Relaxed structures: WMoO6

In WMoO6, every Mo atom was replaced by Cr, Se, Te or Re. Each began in the structure of WMoO6, and the atoms and the lattice relaxed within its symmetry.

WCrO6 (Pmm2), held on the lattice of WMoO6, relaxed in PBEsol (VASP) (doubtful):
{"group": "Pmm2", "cell": {"a": 3.77, "b": 7.498, "c": 3.945}, "sites": [["Cr", "1a", 0, 0, 0.0757], ["O", "1a", 0, 0, 0.4741], ["O", "1b", 0, 0.5, 0.4979], ["O", "1c", 0.5, 0, 0.008], ["O", "1d", 0.5, 0.5, 0.0069], ["O", "2g", 0, 0.2421, 0.9943], ["W", "1b", 0, 0.5, 0.949]]}
